Relaxed structures: YBi2O4Cl

In YBi2O4Cl, one Bi atom in 8 was replaced by Ti, Cd or Sn. All runs used one cell of 32 atoms, in which the atoms and the lattice relaxed.

Ti substituting for Bi in YBi2O4Cl (P4/mmm), 1 in 8, spin-polarized, relaxed in PBE (VASP):
{"group": "I4mm", "cell": {"a": 7.76, "c": 18.026}, "sites": [["Bi", "2a", 0, 0, 0.1119], ["Bi", "2a", 0, 0, 0.6094], ["Bi", "2a", 0, 0, 0.8907], ["Bi", "4b", 0, 0.5, 0.1113], ["Bi", "4b", 0, 0.5, 0.391], ["Cl", "8c", 0.2466, 0.2466, 0.0008], ["O", "8d", 0, 0.2419, 0.3294], ["O", "8d", 0, 0.2492, 0.6737], ["O", "8d", 0, 0.2512, 0.175], ["O", "8d", 0, 0.2524, 0.8274], ["Ti", "2a", 0, 0, 0.3582], ["Y", "8c", 0.2494, 0.2494, 0.7501]]}

Cd substituting for Bi in YBi2O4Cl (P4/mmm), 1 in 8, relaxed in PBE (VASP):
{"group": "I4mm", "cell": {"a": 7.808, "c": 18.053}, "sites": [["Bi", "2a", 0, 0, 0.1101], ["Bi", "2a", 0, 0, 0.6123], ["Bi", "2a", 0, 0, 0.891], ["Bi", "4b", 0, 0.5, 0.1121], ["Bi", "4b", 0, 0.5, 0.3877], ["Cd", "2a", 0, 0, 0.3793], ["Cl", "8c", 0.2435, 0.2435, 0.5006], ["O", "8d", 0, 0.2444, 0.8283], ["O", "8d", 0, 0.2487, 0.1726], ["O", "8d", 0, 0.2507, 0.6747], ["O", "8d", 0, 0.2627, 0.3236], ["Y", "8c", 0.2492, 0.2492, 0.252]]}

Sn substituting for Bi in YBi2O4Cl (P4/mmm), 1 in 8, spin-polarized, relaxed in PBE (VASP):
{"group": "I4mm", "cell": {"a": 7.785, "c": 18.066}, "sites": [["Bi", "2a", 0, 0, 0.1118], ["Bi", "2a", 0, 0, 0.6094], ["Bi", "2a", 0, 0, 0.8893], ["Bi", "4b", 0, 0.5, 0.1112], ["Bi", "4b", 0, 0.5, 0.3897], ["Cl", "8c", 0.2457, 0.2457, 0.0013], ["O", "8d", 0, 0.2483, 0.3272], ["O", "8d", 0, 0.2491, 0.6731], ["O", "8d", 0, 0.2508, 0.1745], ["O", "8d", 0, 0.2509, 0.8267], ["Sn", "2a", 0, 0, 0.3781], ["Y", "8c", 0.2488, 0.2488, 0.7496]]}
